Ru2ZnP (P4/mmm)

Ru2ZnP was derived from Ru2AlP (P4/mmm) by replacing Al by Zn.

How was it computed?
r2SCAN: meta-GGA DFT (our DFT code), gave the structure
PBEsol: plane-wave DFT (our DFT code), relaxed for itself

Computing times, on virtual CPUs of a shared AMD EPYC server
Method | k-points | One run
r2SCAN (our DFT code) | 12×12×6 | 27 s on 1 CPU
PBEsol (our DFT code) | 12×12×6 | 18 s on 1 CPU
SCAN (GPAW) | 12×12×6 | not given
HSE06 (our DFT code) | 10×10×5 | 38 s on 2 CPUs
HISS (our DFT code) | 10×10×5 | 42 s on 2 CPUs
One run is the wall time to compute the 4-atom cell from scratch, at fixed geometry with those k-points, plus any analysis of its bands, orbitals and charges, which differs between methods.

A machine-learned potential finds that this structure, once disturbed, distorts and gains at least 8 meV per atom. The formation energy's elemental references include orthorhombic P. The plasma energy is the unscreened one, from the bands' slopes on the Fermi surface, which was sampled on a fine grid of its own, and not on the k-mesh. It is not the plasmon's energy, which is shifted by transitions between bands. Among metals that have been measured, Drude fits to optical data mostly come within 10% of such values for simple and noble metals. They are up to about 40% lower for transition metals and their compounds, and lower still for strongly correlated ones. The mean over directions is a root mean square. The product ρλ of resistivity and mean free path follows from the Fermi surface alone, which was sampled on a fine grid of its own, and not on the k-mesh. It assumes one mean free path λ for all electrons, and gives neither ρ nor λ by itself. The smaller it is, the less resistivity a thin film's or wire's surfaces add. As a guide to real films it is rough: among metals that have been measured, fits to resistivity against thickness match it for some, and are larger for most, at times tenfold. The mean over directions is a harmonic one.

Where are the atoms?
Tetragonal, P4/mmm (No. 123), with a = 2.891 Å, c = 6.117 Å
Zn 1c (1/2, 1/2, 0)
P 1d (1/2, 1/2, 1/2)
Ru 2g (0, 0, 0.278)

What does the calculation predict?
Formation energy (eV/atom): r2SCAN gives −0.292, PBEsol gives −0.323
Volume per atom (Å³): r2SCAN gives 12.78, PBEsol gives 12.62
Drude plasma energy (mean over directions), in eV: r2SCAN gives 6.38, PBEsol gives 6.49
Resistivity times mean free path, ρλ (mean over directions), in 10⁻¹⁶ Ω m²: r2SCAN gives 8.9, PBEsol gives 7.8

It has no band gap in r2SCAN, and the states at the Fermi level are mainly Ru d. It has none in HSE06 or HISS either. VdW-DF2 in the program VASP disagrees on the formation energy, giving −0.039 eV/atom.

What is known of its stability?
At 0 K, rev-vdW-DF2 in the program VASP finds no imaginary vibration at the zone centre, though vdW-DF2 in the program VASP finds a vibration that is very soft or unstable.